Monoclinic Ca3Sn2PbS6 from first principles

Ca3Sn2PbS6 was built from CaSnTe2 (P4/mmm) by replacing 33.3% of the Sn by Pb in an ordered pattern, then replacing Te by S.

We optimised the atoms and lattice with plane-wave r2SCAN in our DFT code, keeping the symmetry. For comparison we relaxed it with PBEsol (our DFT code) and the machine-learned potential SevenNet-0.

Computing times, on virtual CPUs of a shared AMD EPYC server
Method | k-points | One run
r2SCAN (our DFT code) | 5×5×3 | 78 s on 1 CPU
PBEsol (our DFT code) | 5×5×3 | 40 s on 1 CPU
SCAN (VASP) | 5×5×3 | not given
r2SCAN0 (our DFT code) | 3×3×2 | 72 s on 2 CPUs
HSE06 (our DFT code) | 3×3×2 | 1.7 min on 1 CPU
G0W0@r2SCAN (VASP) | 2×2×2 | not given
evGW0@r2SCAN (VASP) | 2×2×2 | not given
SevenNet-0 | n/a | under 1 s on 1 CPU
One run is the wall time to compute the 12-atom cell from scratch, at fixed geometry with those k-points, plus any analysis of its bands, orbitals and charges, which differs between methods. Semilocal runs correct the energies, forces and stresses of r2SCAN0 (our DFT code) and HSE06 (our DFT code) for a coarse k-mesh, and a single run's time leaves them out.

Spin-orbit coupling is left out of the properties listed below, though the crystal holds Pb. The formation energy's elemental references include the S8 molecule.

The crystal is monoclinic (C2/m). Its primitive cell in fractional coordinates:
a, b, c = 5.788, 7.092, 8.195 Å; α, β, γ = 73.22°, 90°, 114.08°
Ca 0 0.9999 0.9994
Ca 0.3334 0.6667 0.334
Ca 0.6667 0.3333 0.6667
Pb 0.6667 0.3333 0.1667
Sn 0.0004 0.0009 0.501
Sn 0.3329 0.6658 0.8324
S 0.836 0.6719 0.8276
S 0.1667 0.3333 0.1667
S 0.4974 0.9947 0.5057
S 0.8361 0.6723 0.3359
S 0.1667 0.3333 0.6667
S 0.4972 0.9944 0.9974

Property | r2SCAN | PBEsol | SevenNet-0
Band gap (eV) | 0.12 | 0.00 | n/a
Formation energy (eV/atom) | −1.486 | −1.358 | −1.268
Volume per atom (Å³) | 24.28 | 23.49 | 24.83
Bulk modulus (GPa) | n/a | 61 | n/a

The r2SCAN gap is so narrow that the bands may be crossed or inverted. The self-consistent evGW0@r2SCAN in the program VASP gives a band gap of 0.14 eV.

At 0 K, r2SCAN finds it unstable, with imaginary vibration at the zone centre (down to 68i cm⁻¹), though PBEsol finds no imaginary vibration at the zone centre.